Relaxed structures: CrN

In CrN, one N atom in 16 was replaced by O or S. All runs used one cell of 32 atoms, in which the atoms and the lattice relaxed.

O substituting for N in CrN (I4/mmm), 1 in 16, spin-polarized, relaxed in PBE:
{"group": "I4/mmm", "cell": {"a": 8.307, "c": 8.248}, "sites": [["Cr", "4d", 0, 0.5, 0.25], ["Cr", "4e", 0, 0, 0.2403], ["Cr", "8f", 0.25, 0.25, 0.25], ["Cr", "8i", 0, 0.2503, 0], ["Cr", "8j", 0, 0.257, 0.5], ["N", "2a", 0, 0, 0], ["N", "4c", 0, 0.5, 0], ["N", "8h", 0.2498, 0.2498, 0.5], ["N", "16n", 0, 0.249, 0.2508], ["O", "2b", 0, 0, 0.5]]}

S substituting for N in CrN (I4/mmm), 1 in 16, spin-polarized, relaxed in PBE:
32
Lattice="4.179 -4.2027 4.2027 4.1441 4.1853 -4.1853 4.1616 4.1708 4.1883" pbc="T T T"
N 2.064 2.071 -2.056
Cr 6.228 4.153 -2.088
Cr 4.204 2.041 -2.025
N 2.041 0.079 -0.063
S 6.188 0.101 -0.085
N 6.118 4.236 -0.054
N 4.153 2.101 0.02
N 8.3 2.105 0.027
Cr 8.216 4.158 0.042
N 8.292 6.268 0.017
Cr 0.151 -0.067 0.083
Cr 3.917 -0.073 0.089
Cr 6.257 6.162 0.116
Cr 6.308 2.355 0.182
Cr 6.265 4.135 2.006
N 2.087 -2.067 2.083
N 4.139 -0.008 2.105
N 8.31 -0.016 2.121
N 2.072 2.076 2.081
Cr 4.183 2.065 2.124
N 6.234 2.106 2.128
Cr 8.345 2.063 2.139
N 8.315 4.166 2.104
Cr 4.177 -2.141 2.157
Cr 6.274 -0.114 2.227
Cr 8.233 -0.04 4.232
N 6.135 0.055 4.153
Cr 6.246 2.089 4.237
N 8.3 2.081 4.212
Cr 6.283 -2.005 4.255
Cr 6.325 -0.181 6.034
N 8.317 -0.026 6.284
